Relaxed structures: ThNiSi

Films of ThNiSi were cut with (100) or (110) faces. Each has the bulk's composition, and bare surfaces. The in-plane lattice was held at the bulk's, and all atoms relaxed.

ThNiSi (I41md), relaxed in r2SCAN:
{"group": "I4_1md", "cell": {"a": 4.085, "c": 13.95}, "sites": [["Ni", "4a", 0, 0, 0.5896], ["Si", "4a", 0, 0, 0.4198], ["Th", "4a", 0, 0, 0.9999]]}

ThNiSi (I41md), relaxed in PBEsol:
{"group": "I4_1md", "cell": {"a": 4.045, "c": 13.843}, "sites": [["Ni", "4a", 0, 0, 0.5893], ["Si", "4a", 0, 0, 0.42], ["Th", "4a", 0, 0, 0.0001]]}

ThNiSi (I41md), relaxed in r2SCAN+rVV10:
{"group": "I4_1md", "cell": {"a": 4.072, "c": 13.915}, "sites": [["Ni", "4a", 0, 0, 0.5895], ["Si", "4a", 0, 0, 0.4198], ["Th", "4a", 0, 0, 0]]}

The (100) surface of ThNiSi (I41md), 8.1 Å film, relaxed in r2SCAN:
24
Lattice="13.9498 0 0 0 4.0853 0 0 0 19.0667" pbc="T T F"
Si 12.955 2.043 6.423
Si 2.368 0 6.507
Ni 1.299 2.043 6.549
Th 10.752 0 6.598
Ni 4.62 0 6.723
Th 6.724 2.043 6.706
Ni 8.168 0 8.094
Si 9.316 2.043 8.427
Ni 11.666 2.043 8.371
Th 0.088 0 8.476
Th 3.458 2.043 8.601
Si 5.829 0 8.681
Si 12.804 2.043 10.386
Th 10.433 0 10.465
Si 2.341 0 10.64
Th 7.063 2.043 10.59
Ni 4.691 0 10.696
Ni 1.193 2.043 10.973
Ni 11.595 2.043 12.343
Th 13.699 0 12.361
Ni 8.274 0 12.518
Th 3.778 2.043 12.469
Si 5.98 0 12.644
Si 9.343 2.043 12.559

The (100) surface of ThNiSi (I41md), 8.1 Å film, relaxed in PBEsol:
24
Lattice="13.8425 0 0 0 4.0445 0 0 0 19.0667" pbc="T T F"
Si 12.84 2.022 6.413
Si 2.354 0 6.523
Th 10.639 0 6.637
Ni 1.279 2.022 6.587
Ni 4.61 0 6.736
Th 6.689 2.022 6.746
Ni 8.106 0 8.162
Ni 11.572 2.022 8.375
Th 0.086 0 8.469
Si 9.243 2.022 8.473
Th 3.443 2.022 8.585
Si 5.789 0 8.705
Si 12.71 2.022 10.362
Th 10.365 0 10.482
Si 2.322 0 10.594
Th 7.007 2.022 10.598
Ni 4.651 0 10.692
Ni 1.184 2.022 10.904
Th 13.611 0 12.32
Ni 11.531 2.022 12.331
Th 3.718 2.022 12.43
Ni 8.2 0 12.48
Si 9.275 2.022 12.544
Si 5.918 0 12.653

The (100) surface of ThNiSi (I41md), 8.1 Å film, relaxed in r2SCAN+rVV10:
24
Lattice="13.9127 0 0 0 4.0727 0 0 0 19.0667" pbc="T T F"
Si 12.92 2.036 6.418
Si 2.366 0 6.505
Th 10.713 0 6.601
Ni 1.297 2.036 6.553
Ni 4.614 0 6.728
Th 6.706 2.036 6.71
Ni 8.144 0 8.114
Si 9.29 2.036 8.435
Ni 11.635 2.036 8.369
Th 0.089 0 8.474
Th 3.449 2.036 8.603
Si 5.814 0 8.688
Si 12.77 2.036 10.378
Th 10.405 0 10.464
Si 2.334 0 10.632
Th 7.045 2.036 10.592
Ni 4.679 0 10.697
Ni 1.188 2.036 10.953
Ni 11.571 2.036 12.339
Th 13.662 0 12.356
Ni 8.254 0 12.514
Th 3.757 2.036 12.466
Si 5.964 0 12.649
Si 9.322 2.036 12.562

The (110) surface of ThNiSi (I41md), 10.0 Å film, relaxed in r2SCAN:
21
Lattice="7.5494 -0.0062 0 -2.2063 5.3396 0 0 0 21.5797" pbc="T T F"
Si 1.067 0.478 6.544
Th -1.075 2.682 6.668
Ni 4.342 4.942 6.784
Si 4.735 0.418 7.933
Th 2.615 2.691 7.925
Ni 0.432 4.828 7.866
Ni 5.25 2.25 9.245
Si -0.075 3.101 9.368
Th 5.284 5.304 9.399
Ni 1.51 2.187 10.79
Si 3.659 3.075 10.79
Th 1.507 5.311 10.79
Si 1.033 0.421 12.212
Th 6.384 2.643 12.181
Ni 4.204 4.782 12.335
Si 4.752 0.376 13.647
Th 2.649 2.61 13.654
Ni 0.405 4.895 13.714
Ni 5.461 2.234 14.796
Th 0.029 0.011 14.911
Si -0.01 3.085 15.036

The (110) surface of ThNiSi (I41md), 10.0 Å film, relaxed in PBEsol:
21
Lattice="7.4889 0 0 -2.1843 5.2863 0 0 0 21.5797" pbc="T T F"
Si 1.04 0.514 6.569
Th -1.085 2.676 6.713
Ni 4.31 4.87 6.786
Ni 0.416 4.797 7.893
Si 4.701 0.404 7.952
Th 2.596 2.665 7.958
Ni 5.219 2.225 9.269
Si -0.072 3.081 9.392
Th 5.248 5.27 9.405
Ni 1.513 2.172 10.79
Si 3.644 3.053 10.79
Th 1.516 5.268 10.79
Si 1.032 0.41 12.187
Th 6.345 2.615 12.175
Ni 4.175 4.751 12.311
Si 4.708 0.389 13.627
Th 2.628 2.588 13.621
Ni 0.404 4.825 13.687
Ni 5.398 2.236 14.794
Th -2.156 5.268 14.867
Si 0.008 3.013 15.01

The (110) surface of ThNiSi (I41md), 10.0 Å film, relaxed in r2SCAN+rVV10:
21
Lattice="7.5289 -0.005 0 -2.1995 5.3231 0 0 0 21.5797" pbc="T T F"
Si 1.061 0.481 6.544
Th -1.077 2.675 6.673
Ni 4.327 4.923 6.781
Si 4.723 0.417 7.938
Th 2.61 2.684 7.932
Ni 0.428 4.816 7.872
Ni 5.24 2.241 9.253
Si -0.074 3.093 9.371
Th 5.274 5.292 9.402
Ni 1.509 2.181 10.79
Si 3.653 3.068 10.79
Th 1.508 5.297 10.79
Si 1.031 0.419 12.208
Th 6.371 2.636 12.178
Ni 4.194 4.773 12.326
Si 4.739 0.377 13.641
Th 2.643 2.603 13.648
Ni 0.404 4.875 13.708
Ni 5.44 2.229 14.799
Th 0.026 0.007 14.907
Si -0.009 3.07 15.036
